Crystal record: CrRhF6 (P-31c)

CrRhF6 was modelled from CuRhF6 (P-31c) by replacing Cu by Cr.

How was it computed?
We optimised the atoms and lattice with plane-wave r2SCAN in VASP, keeping the symmetry. We then ran the hybrid HSE06 (VASP) on the result. For comparison we relaxed it with PBEsol (VASP).

Computing times, on virtual CPUs of a shared Intel Xeon server
Method | k-points | One run
r2SCAN (VASP) | 8×8×4 | 24 min on 16 CPUs
PBEsol (VASP) | 8×8×4 | 2.4 min on 12 CPUs
HSE06 (VASP) | 5×5×2 | 46 min on 16 CPUs
One run is the wall time to compute the 16-atom cell from scratch, at fixed geometry with those k-points, plus any analysis of its bands, orbitals and charges, which differs between methods.

Bulk CrRhF6 was computed with parallel spins. At its relaxed geometry under PBEsol, one antiparallel start ends within 15 meV per magnetic atom, so the true order is left open.

Where are the atoms?
The crystal is trigonal (P-31c). Its primitive cell in extended XYZ format, in Å:
16
Lattice="4.8192 0 0 -2.4096 4.1736 0 0 0 9.024" pbc="T T T"
F -0.774 1.427 1.146
F 3.184 2.747 7.878
F 1.561 2.79 1.146
F 0.848 1.384 7.878
F -0.787 4.131 1.146
F 3.197 0.043 7.878
F 0.787 4.131 3.366
F 1.622 0.043 5.658
F 0.774 1.427 3.366
F 1.636 2.747 5.658
F -1.561 2.79 3.366
F 3.971 1.384 5.658
Cr 0 2.782 2.256
Cr 2.41 1.391 6.768
Rh 0 0 0
Rh 0 0 4.512

What does the calculation predict?
Method | Band gap (eV) | Formation energy (eV/atom) | Spin moment per atom (μB) | Volume per atom (Å³)
r2SCAN | 1.67 | −2.421 | 0.38 | 11.34
HSE06 | 3.74 | n/a | 0.38 | n/a
PBEsol | 0.74 | −2.046 | 0.37 | 11.22

In r2SCAN the valence edge is mainly Rh d, Cr d and F p; the conduction edge is mainly Rh d and Cr d. The machine-learned potential MACE-MPA-0 disagrees on the volume per atom, giving 12.33 Å³. PBEsol+DMFT in the program w2dynamics has no result, as its Monte Carlo chains stayed in different states.

What is known of its stability?
At 0 K, the machine-learned potential MACE-MPA-0 finds no imaginary vibration in a supercell of 64 atoms.